Relaxed structures: SrCuSb

One point defect at a time was put into SrCuSb: Sb-on-Cu antisite; Cu-on-Sb antisite. The perfect cell has 24 atoms. Its lattice was held, and the atoms relaxed.

SrCuSb (P63/mmc), relaxed in PBEsol (SIESTA):
{"group": "P6_3/mmc", "cell": {"a": 4.506, "c": 8.642}, "sites": [["Cu", "2c", "1/3", "2/3", 0.25], ["Sb", "2d", "1/3", "2/3", 0.75], ["Sr", "2a", 0, 0, 0]]}

A neutral Sb-on-Cu antisite in SrCuSb (P63/mmc), 24-atom cell, relaxed in r2SCAN (VASP):
{"group": "P-6m2", "cell": {"a": 9.027, "c": 8.896}, "sites": [["Cu", "1b", 0, 0, 0.5], ["Cu", "3j", 0.1617, 0.3234, 0], ["Cu", "3k", 0.5007, 0.0015, 0.5], ["Sb", "1a", 0, 0, 0], ["Sb", "1e", "2/3", "1/3", 0], ["Sb", "1f", "2/3", "1/3", 0.5], ["Sb", "3j", 0.0431, 0.5216, 0], ["Sb", "3k", 0.1645, 0.329, 0.5], ["Sr", "2h", "1/3", "2/3", 0.2717], ["Sr", "6n", 0.3382, 0.1691, 0.2503]]}

A neutral Sb-on-Cu antisite in SrCuSb (P63/mmc), 24-atom cell, relaxed in PBE (VASP):
{"group": "P-6m2", "cell": {"a": 9.094, "c": 8.918}, "sites": [["Cu", "1c", "1/3", "2/3", 0], ["Cu", "3j", 0.3349, 0.1675, 0], ["Cu", "3k", 0.172, 0.3439, 0.5], ["Sb", "1d", "1/3", "2/3", 0.5], ["Sb", "1e", "2/3", "1/3", 0], ["Sb", "1f", "2/3", "1/3", 0.5], ["Sb", "3j", 0.1688, 0.3376, 0], ["Sb", "3k", 0.2909, 0.1454, 0.5], ["Sr", "2g", 0, 0, 0.2282], ["Sr", "6n", 0.5023, 0.0046, 0.2494]]}

A neutral Sb-on-Cu antisite in SrCuSb (P63/mmc), 24-atom cell, relaxed in PBEsol (SIESTA):
{"group": "P-6m2", "cell": {"a": 9.012, "c": 8.642}, "sites": [["Cu", "1e", "2/3", "1/3", 0], ["Cu", "3j", 0.1659, 0.3318, 0], ["Cu", "3k", 0.5054, 0.0107, 0.5], ["Sb", "1a", 0, 0, 0], ["Sb", "1b", 0, 0, 0.5], ["Sb", "1f", "2/3", "1/3", 0.5], ["Sb", "3j", 0.502, 0.004, 0], ["Sb", "3k", 0.1872, 0.3744, 0.5], ["Sr", "2h", "1/3", "2/3", 0.2288], ["Sr", "6n", 0.3296, 0.1648, 0.2488]]}

A neutral Cu-on-Sb antisite in SrCuSb (P63/mmc), 24-atom cell, relaxed in r2SCAN (VASP):
{"group": "P-6m2", "cell": {"a": 9.027, "c": 8.896}, "sites": [["Cu", "1c", "1/3", "2/3", 0], ["Cu", "1d", "1/3", "2/3", 0.5], ["Cu", "1f", "2/3", "1/3", 0.5], ["Cu", "3j", 0.3343, 0.1671, 0], ["Cu", "3k", 0.173, 0.346, 0.5], ["Sb", "1e", "2/3", "1/3", 0], ["Sb", "3j", 0.1673, 0.3346, 0], ["Sb", "3k", 0.3321, 0.1661, 0.5], ["Sr", "2g", 0, 0, 0.2479], ["Sr", "6n", 0.0034, 0.5017, 0.2551]]}

A neutral Cu-on-Sb antisite in SrCuSb (P63/mmc), 24-atom cell, relaxed in PBE (VASP):
{"group": "P-6m2", "cell": {"a": 9.094, "c": 8.918}, "sites": [["Cu", "1c", "1/3", "2/3", 0], ["Cu", "1e", "2/3", "1/3", 0], ["Cu", "1f", "2/3", "1/3", 0.5], ["Cu", "3j", 0.344, 0.172, 0], ["Cu", "3k", 0.1672, 0.3343, 0.5], ["Sb", "1d", "1/3", "2/3", 0.5], ["Sb", "3j", 0.1662, 0.3324, 0], ["Sb", "3k", 0.3345, 0.1673, 0.5], ["Sr", "2g", 0, 0, 0.2521], ["Sr", "6n", 0.5017, 0.0034, 0.2453]]}

A neutral Cu-on-Sb antisite in SrCuSb (P63/mmc), 24-atom cell, relaxed in PBEsol (SIESTA):
{"group": "P-6m2", "cell": {"a": 9.012, "c": 8.642}, "sites": [["Cu", "1c", "1/3", "2/3", 0], ["Cu", "1e", "2/3", "1/3", 0], ["Cu", "1f", "2/3", "1/3", 0.5], ["Cu", "3j", 0.3493, 0.1746, 0], ["Cu", "3k", 0.1671, 0.3343, 0.5], ["Sb", "1d", "1/3", "2/3", 0.5], ["Sb", "3j", 0.1657, 0.3314, 0], ["Sb", "3k", 0.3346, 0.1673, 0.5], ["Sr", "2g", 0, 0, 0.2519], ["Sr", "6n", 0.5018, 0.0035, 0.2446]]}
